Relaxed structures: K2SnBr6

The amount of Se in K2SnBr6 was varied, by putting it in place of one Br atom (site 3 of 3) in cells of 36 and 18 atoms. In each cell the atoms and the lattice relaxed.

K2SnBr6 (P21/c), relaxed in PBEsol (VASP):
{"group": "P2_1/c", "cell": {"a": 7.383, "b": 7.579, "c": 12.76, "beta": 124.93}, "sites": [["Br", "4e", 0.1775, 0.0029, 0.2458], ["Br", "4e", 0.2284, 0.7151, 0.0298], ["Br", "4e", 0.3238, 0.1991, 0.0374], ["K", "4e", 0.2692, 0.064, 0.7514], ["Sn", "2a", 0, 0, 0]]}

Se substituting for Br (site 3 of 3) in K2SnBr6 (P21/c), 4.17% Se, spin-polarized, relaxed in PBEsol (VASP):
36
Lattice="7.3825 7.476 0.013 -7.3377 7.4332 -0.0141 -7.2545 -0.0215 10.6541" pbc="T T T"
Sn -0.026 0.037 0.032
Br 1.491 5.312 0.207
Br 2.11 8.967 0.344
Br -5.253 8.982 0.405
Br 1.495 12.8 0.377
K 0.005 3.429 2.568
Br -3.369 3.711 2.648
K -3.769 7.001 2.622
K 3.56 6.971 2.596
Br -0.418 7.397 2.574
Br -7.862 7.532 2.593
K 0.266 10.691 2.732
Br -3.069 11.153 2.759
Br -5.688 5.204 4.981
Br 1.653 5.185 4.953
Br 2.308 8.897 5.072
Br -5.013 8.976 5.06
Sn -3.643 3.599 5.291
Sn -3.56 11.15 5.33
Se -1.312 2.59 5.59
Br -1.952 5.719 5.593
Br -9.482 5.855 5.623
Br -1.433 9.653 5.716
Br -4.144 3.716 7.895
Br -3.998 11.136 7.918
K -7.433 4.173 7.953
Br -6.848 7.495 8.042
K -3.444 7.804 7.956
Br 0.606 7.427 8.126
K -10.796 7.919 8.056
K -7.29 11.576 8.189
Br -8.764 2.142 10.32
Br -9.37 5.919 10.272
Br -2.005 5.959 10.312
Br -8.756 9.578 10.428
Sn -7.256 7.436 10.635

Se substituting for Br (site 3 of 3) in K2SnBr6 (P21/c), 8.33% Se, spin-polarized, relaxed in PBEsol (VASP) (doubtful: the cells may differ in a second way, such as a distortion that only some of them made, so their differences needn't come from the stated change):
18
Lattice="7.0056 -0.1616 -0.0161 -0.1658 7.1365 0.0106 0.0593 0.0147 11.4467" pbc="T T T"
Br 2.172 1.408 0.023
Br 5.565 2.013 0.015
Sn -0.162 7.126 0.01
K -0.056 3.542 2.731
Br 6.848 6.933 2.652
K 3.544 -0.06 2.809
Br 3.396 3.583 3.042
Br 2.199 1.184 5.694
Se 5.782 2.193 5.716
Sn 3.534 3.464 5.72
Br 1.144 4.669 5.723
Br 4.758 5.819 5.749
Br 3.372 3.539 8.399
K 3.546 -0.032 8.624
K 6.889 3.454 8.712
Br 0.06 0.051 8.789
Br 1.326 4.954 11.425
Br 4.726 5.573 11.417

Se substituting for Br (site 3 of 3) in K2SnBr6 (P21/c), 8.33% Se, spin-polarized, relaxed in r2SCAN (VASP) (doubtful: the cells may differ in a second way, such as a distortion that only some of them made, so their differences needn't come from the stated change):
18
Lattice="7.2101 -0.0884 -0.0084 -0.0925 7.2905 0.0116 0.0736 0.0176 11.3825" pbc="T T T"
Br 5.752 2.081 0.018
Sn -0.089 7.287 0.012
Br 2.167 1.441 0.104
K 0.064 3.553 2.719
Br 7.065 7.114 2.654
K 3.554 7.178 2.795
Br 3.584 3.723 3.012
Br 2.336 1.293 5.606
Se 5.874 2.307 5.709
Sn 3.629 3.593 5.693
Br 1.326 4.863 5.67
Br 4.976 5.882 5.79
Br 3.454 3.61 8.373
K 3.638 0.039 8.588
Br 0.137 0.098 8.732
K 7.1 3.69 8.667
Br 5.029 5.775 11.28
Br 1.437 5.13 11.367
